Relaxed structures: ScPdSb

Biaxial strain was applied to ScPdSb in the (110) plane. Positive strain is tensile. Indices refer to the conventional cell of the ordered crystal (F-43m). The atoms and the rest of the lattice relaxed, so that the only stress is the imposed one.

ScPdSb (F-43m), relaxed in r2SCAN+rVV10 (VASP):
{"group": "F-43m", "cell": {"a": 6.33}, "sites": [["Pd", "4c", 0.25, 0.25, 0.25], ["Sb", "4a", 0, 0, 0], ["Sc", "4b", 0, 0, 0.5]]}

ScPdSb (F-43m), +0.75% biaxial strain in the (110) plane, relaxed in PBEsol (Quantum ESPRESSO):
{"group": "Imm2", "cell": {"a": 4.422, "b": 4.482, "c": 6.339}, "sites": [["Pd", "2b", 0, 0.5, 0.2497], ["Sb", "2a", 0, 0, 0.0014], ["Sc", "2a", 0, 0, 0.4989]]}

ScPdSb (F-43m), +0.75% biaxial strain in the (110) plane, relaxed in PBE (CP2K):
{"group": "Imm2", "cell": {"a": 4.503, "b": 4.565, "c": 6.456}, "sites": [["Pd", "2b", 0, 0.5, 0.2496], ["Sb", "2a", 0, 0, 0.0014], ["Sc", "2a", 0, 0, 0.499]]}

ScPdSb (F-43m), +1.5% biaxial strain in the (110) plane, relaxed in PBEsol (Quantum ESPRESSO):
{"group": "Imm2", "cell": {"a": 4.395, "b": 4.516, "c": 6.386}, "sites": [["Pd", "2b", 0, 0.5, 0.2494], ["Sb", "2a", 0, 0, 0.0028], ["Sc", "2a", 0, 0, 0.4979]]}

ScPdSb (F-43m), +1.5% biaxial strain in the (110) plane, relaxed in PBE (CP2K):
{"group": "Imm2", "cell": {"a": 4.475, "b": 4.599, "c": 6.504}, "sites": [["Pd", "2b", 0, 0.5, 0.2492], ["Sb", "2a", 0, 0, 0.0029], ["Sc", "2a", 0, 0, 0.4979]]}

ScPdSb (F-43m), +2.25% biaxial strain in the (110) plane, relaxed in PBEsol (Quantum ESPRESSO):
{"group": "Imm2", "cell": {"a": 4.368, "b": 4.549, "c": 6.433}, "sites": [["Pd", "2b", 0, 0.5, 0.2491], ["Sb", "2a", 0, 0, 0.0042], ["Sc", "2a", 0, 0, 0.4967]]}

ScPdSb (F-43m), +2.25% biaxial strain in the (110) plane, relaxed in PBE (VASP):
{"group": "Imm2", "cell": {"a": 4.43, "b": 4.613, "c": 6.523}, "sites": [["Pd", "2b", 0, 0.5, 0.2492], ["Sb", "2a", 0, 0, 0.0041], ["Sc", "2a", 0, 0, 0.4967]]}

ScPdSb (F-43m), +2.25% biaxial strain in the (110) plane, relaxed in r2SCAN+rVV10 (VASP):
{"group": "Imm2", "cell": {"a": 4.395, "b": 4.577, "c": 6.472}, "sites": [["Pd", "2b", 0, 0.5, 0.2492], ["Sb", "2a", 0, 0, 0.004], ["Sc", "2a", 0, 0, 0.4968]]}

ScPdSb (F-43m), +2.25% biaxial strain in the (110) plane, other dimensions held, relaxed in PBEsol (Quantum ESPRESSO):
{"group": "Imm2", "cell": {"a": 4.449, "b": 4.549, "c": 6.433}, "sites": [["Pd", "2b", 0, 0.5, 0.2495], ["Sb", "2a", 0, 0, 0.0021], ["Sc", "2a", 0, 0, 0.4984]]}

ScPdSb (F-43m), +2.25% biaxial strain in the (110) plane, other dimensions held, relaxed in PBE (CP2K):
{"group": "Imm2", "cell": {"a": 4.531, "b": 4.633, "c": 6.552}, "sites": [["Pd", "2b", 0, 0.5, 0.2494], ["Sb", "2a", 0, 0, 0.0022], ["Sc", "2a", 0, 0, 0.4984]]}
